Relaxed structures: NiFe

One point defect at a time was put into NiFe: Fe vacancy; Fe-on-Ni antisite. The perfect cell has 32 atoms. Its lattice was held, and the atoms relaxed.

A neutral Fe vacancy in NiFe (R-3m), 32-atom cell, spin-polarized, relaxed in PBE (Quantum ESPRESSO):
{"group": "R-3m", "cell": {"a": 10.075, "c": 12.387}, "sites": [["Fe", "9e", 0, 0.5, 0], ["Fe", "18f", 0, 0.2456, 0], ["Fe", "18h", 0.0844, 0.1687, 0.6664], ["Ni", "3b", 0, 0, 0.5], ["Ni", "9d", 0, 0.5, 0.5], ["Ni", "18g", 0, 0.2508, 0.5], ["Ni", "18h", 0.0824, 0.1648, 0.1649]]}

A neutral Fe-on-Ni antisite in NiFe (R-3m), 32-atom cell, spin-polarized, relaxed in PBE (Quantum ESPRESSO):
{"group": "R-3m", "cell": {"a": 10.075, "c": 12.387}, "sites": [["Fe", "3a", 0, 0, 0], ["Fe", "3b", 0, 0, 0.5], ["Fe", "9d", 0, 0.5, 0.5], ["Fe", "18g", 0, 0.2502, 0.5], ["Fe", "18h", 0.0835, 0.1669, 0.1686], ["Ni", "9e", 0, 0.5, 0], ["Ni", "18f", 0, 0.2501, 0], ["Ni", "18h", 0.0834, 0.1668, 0.6658]]}
